Crystal record: TaNbSe2Te2 (Cm)

The starting structure is that of NbSe2 (R3m), with 1/2 of the Se replaced by Te and 1/2 of the Nb replaced by Ta in one ordered arrangement.

The geometry is from PBE+D3(BJ) (VASP, 450 eV cutoff) under symmetry constraints.

Computing times, on virtual CPUs of a shared server
Method | k-points | One run
PBE+D3(BJ) (VASP) | 10×6×10 | 2.2 min on 2 CPUs
One run is the wall time to compute the 6-atom cell from scratch, at fixed geometry with those k-points, plus any analysis of its bands, orbitals and charges, which differs between methods.

The density of states is a broadened average over interpolated bands, and can be 20% or more from the value at the Fermi level itself.

data_TaNbSe2Te2
_symmetry_space_group_name_H-M 'Cm'
_symmetry_Int_Tables_number 8
_cell_length_a 13.194
_cell_length_b 3.491
_cell_length_c 6.098
_cell_angle_alpha 90
_cell_angle_beta 95.05
_cell_angle_gamma 90
loop_
_atom_site_label
_atom_site_fract_x
_atom_site_fract_y
_atom_site_fract_z
Se1 0.6209 0 0.1909
Se2 0.8768 0 0.6448
Nb1 0.5018 0 0.8256
Te1 0.3559 0 0.1365
Te2 0.1507 0 0.6935
Ta1 0.001 0 0.3444

Property | PBE+D3(BJ)
Formation energy (eV/atom) | −0.606
Volume per atom (Å³) | 23.32
Density of states at E_F (states/eV per atom) | 0.78

It has no band gap in PBE+D3(BJ), and the states at the Fermi level are mainly Nb d and Ta d.